Relaxed structures: LiBiO3

Biaxial strain was applied to LiBiO3 in the (0001) plane. Positive strain is tensile. The atoms and the rest of the lattice relaxed, so that the only stress is the imposed one.

LiBiO3 (R-3c), -2% biaxial strain in the (0001) plane, relaxed in PBE (Quantum ESPRESSO):
{"group": "R-3c", "cell": {"a": 5.343, "c": 14.718}, "sites": [["Bi", "6b", 0, 0, 0], ["Li", "6a", 0, 0, 0.25], ["O", "18e", 0, 0.3511, 0.25]]}

LiBiO3 (R-3c), -1% biaxial strain in the (0001) plane, relaxed in PBE (Quantum ESPRESSO):
{"group": "R-3c", "cell": {"a": 5.398, "c": 14.584}, "sites": [["Bi", "6b", 0, 0, 0], ["Li", "6a", 0, 0, 0.25], ["O", "18e", 0, 0.3519, 0.75]]}

LiBiO3 (R-3c), +1% biaxial strain in the (0001) plane, relaxed in PBE (Quantum ESPRESSO):
{"group": "R-3c", "cell": {"a": 5.507, "c": 14.328}, "sites": [["Bi", "6b", 0, 0, 0], ["Li", "6a", 0, 0, 0.25], ["O", "18e", 0, 0.354, 0.25]]}

LiBiO3 (R-3c), +2% biaxial strain in the (0001) plane, relaxed in PBE (Quantum ESPRESSO):
{"group": "R-3c", "cell": {"a": 5.561, "c": 14.205}, "sites": [["Bi", "6b", 0, 0, 0], ["Li", "6a", 0, 0, 0.25], ["O", "18e", 0, 0.3552, 0.25]]}

LiBiO3 (R-3c), +2% biaxial strain in the (0001) plane, other dimensions held, relaxed in PBE (Quantum ESPRESSO):
{"group": "R-3c", "cell": {"a": 5.561, "c": 14.453}, "sites": [["Bi", "6b", 0, 0, 0], ["Li", "6a", 0, 0, 0.25], ["O", "18e", 0, 0.3564, 0.25]]}
